Ti2Ni2Au (P4/mbm)

The starting structure is a calculated one from the Alexandria database (agm003023374).

The geometry is from PBEsol (our DFT code, 420 eV cutoff) under symmetry constraints. Single-point runs followed with the hybrid HSE06 (our DFT code) and the hybrid HISS (our DFT code). Values from the machine-learned potential SevenNet-l3i5 follow a separate relaxation.

Computing times, on virtual CPUs of a shared Intel Xeon server
Method | k-points | One run
PBEsol (our DFT code) | 5×5×11 | 62 s on 1 CPU
OFR2 (VASP) | 5×5×11 | not given
r2SCAN (VASP) | 5×5×11 | not given
HISS (our DFT code) | 5×5×10 | 63 s on 8 CPUs
HSE06 (our DFT code) | 5×5×10 | 66 s on 8 CPUs
SevenNet-l3i5 | n/a | under 1 s on 1 CPU
One run is the wall time to compute the 10-atom cell from scratch, at fixed geometry with those k-points, plus any analysis of its bands, orbitals and charges, which differs between methods.

The properties listed below are for a state with no moment on Ni. HSE06 tends to make a metal's bands too wide and its moments too large, so a GGA is often nearer to measurement. HISS tends to make a metal's bands too wide and its moments too large, so a GGA is often nearer to measurement. HISS is a doubly range-separated hybrid on PBE, with exact exchange only at middle range. The density of states is a broadened average over interpolated bands, and can be 20% or more from the value at the Fermi level itself.

Tetragonal, P4/mbm (No. 127), with a = 6.749 Å, c = 3.005 Å
Ti 4g (0.330, 0.170, 0)
Ni 4h (0.126, 0.374, 1/2)
Au 2b (0, 0, 1/2)

At 0 K, SevenNet-l3i5 finds it unstable, with imaginary vibration in a supercell of 20 atoms (down to 74i cm⁻¹).

Formation energy (eV/atom): PBEsol gives −0.500, SevenNet-l3i5 gives −0.514
Volume per atom (Å³): PBEsol gives 13.69, SevenNet-l3i5 gives 14.38
Bulk modulus (GPa): SevenNet-l3i5 gives 164
Density of states at E_F (states/eV per atom): PBEsol gives 0.63, HSE06 gives 0.35, HISS gives 0.34

It has no band gap in PBEsol, and the states at the Fermi level are mainly Ti d and Ni d. It has none in HISS or HSE06 either. The force field EAM disagrees on the bulk modulus, giving 121 GPa.